Magnetic moments of Lu2Co3Al5 (Ibam)

The starting structure is that of Lu2Co3Si5 (Ibam), with Si replaced by Al.

Method
VASP relaxed the atoms and the lattice in PBE, with PBE PAW potentials (Al, Co, Lu_3), a 520 eV cutoff, Gaussian smearing of 0.1 eV and 6×6×6 k-points along the computed cell's own vectors. The spins are collinear and spin–orbit coupling is left out, so no moment has an orbital part. An atom's moment is the part within a sphere round it, so the atoms' moments needn't add up to the cell's.

Computing times, on virtual CPUs of a shared Intel Xeon server
Method | k-points | Work | Runs | Total CPU time
PBE (VASP) | 6×6×6 | 1 cell of 20 atoms, relaxed | 5 | 9.2 h
A total includes any relaxation, mostly from another method's geometry, and further runs for band edges, spin states, other properties or references, whose cells and meshes can differ.

The PBE formation energy is against the pure elements, each relaxed by the same method, and has no fitted corrections. In a test on known compounds, such values lay typically 0.05 eV per atom from measured enthalpies, and over 0.18 in one case of ten. It doesn't show whether the crystal is stable against other compounds.

Structure
The crystal is orthorhombic (Ibam). Its 20-atom cell in extended XYZ format, in Å:
20
Lattice="-4.7433 6.248 2.7036 4.7433 -6.248 2.7036 4.7433 6.248 -2.7036" pbc="T T T"
Al 0 6.248 1.352
Al 4.743 0 1.352
Al 4.743 3.793 1.352
Al 0 2.455 4.055
Al 0 2.455 1.352
Al 4.743 3.793 -1.352
Al 7.68 0.923 0
Al -2.937 5.325 2.704
Al 1.806 0.923 2.704
Al 2.937 5.325 0
Co 0 0 4.055
Co 0 0 1.352
Co 5.499 1.937 0
Co -0.755 4.311 2.704
Co 3.988 1.937 2.704
Co 0.755 4.311 0
Lu 2.69 -1.962 2.704
Lu 2.054 8.21 0
Lu 2.054 4.286 2.704
Lu 2.69 1.962 0

Spin moments in μB, in the same order of atoms:
PBE: 0.00 0.00 0.00 0.00 0.00 0.00 0.00 0.00 0.00 0.00 0.00 0.00 0.00 0.00 0.00 0.00 0.00 0.00 0.00 0.00

Results
Net spin moment of the 20-atom cell: PBE gives 0.00 μB
Formation energy: PBE gives −0.490 eV/atom
Volume: PBE gives 16.02 Å³ per atom

In PBE the state given has no atom with a moment of 0.1 μB or more, and no gap or one of under 0.1 eV. Its spins started with sizes of 2.5 μB on Co. The crystal was first relaxed from a start with parallel spins, and two other patterns of signs were then tried at that geometry. Both ended with much the same moments as the first. An order that wasn't tried may lie lower. The relaxation kept the symmetry of the atoms and their starting spins. Any distortions of under 0.02 Å were then averaged out.